Relaxed structures: Ge3Si3N8

One point defect at a time was put into Ge3Si3N8: N vacancy (next to 2 Ge and 1 Si); Si vacancy; Li interstitial. The perfect cell has 28 atoms. Its lattice was held, and the atoms relaxed.

A neutral Si vacancy in Ge3Si3N8 (P-6), 28-atom cell, spin-polarized, relaxed in PBE (VASP):
27
Lattice="0 0 6.0294 7.8861 0 0 3.943 6.8295 0" pbc="T T T"
Si 5.394 1.198 0
Si 2.237 1.641 0
N 3.898 2.027 0
N 6.809 2.177 0
N 10.489 4.655 0
N 6.211 6.715 0
N 5.419 0.298 1.515
N 1.486 2.112 1.518
Ge 7.628 2.79 1.511
N 7.888 4.62 1.51
Ge 9.636 5.277 1.482
Ge 6.346 5.683 1.524
N 5.083 4.4 1.636
Si 5.336 1.214 3.015
Si 2.302 1.65 3.015
N 6.776 2.193 3.015
N 3.932 2.256 3.015
Si 4.166 3.992 3.015
N 10.5 4.769 3.015
N 6.394 6.764 3.015
N 5.083 4.4 4.393
N 5.419 0.298 4.515
N 1.486 2.112 4.511
Ge 7.628 2.79 4.519
N 7.888 4.62 4.519
Ge 9.636 5.277 4.548
Ge 6.346 5.683 4.506

A neutral Li interstitial in Ge3Si3N8 (P-6), 28-atom cell, relaxed in PBE (VASP):
{"group": "P3", "cell": {"a": 7.886, "c": 6.029}, "sites": [["Ge", "3d", 0.3984, 0.1669, 0.757], ["Ge", "3d", 0.3984, 0.1669, 0.2549], ["Li", "1a", 0, 0, 0.5047], ["N", "1b", "1/3", "2/3", 0.006], ["N", "1b", "1/3", "2/3", 0.506], ["N", "1c", "2/3", "1/3", 0.2603], ["N", "1c", "2/3", "1/3", 0.7512], ["N", "3d", 0.0385, 0.6857, 0.756], ["N", "3d", 0.0386, 0.6859, 0.256], ["N", "3d", 0.2804, 0.0117, 0.506], ["N", "3d", 0.3019, 0.0124, 0.0059], ["Si", "3d", 0.1711, 0.7552, 0.506], ["Si", "3d", 0.1732, 0.7579, 0.006]]}
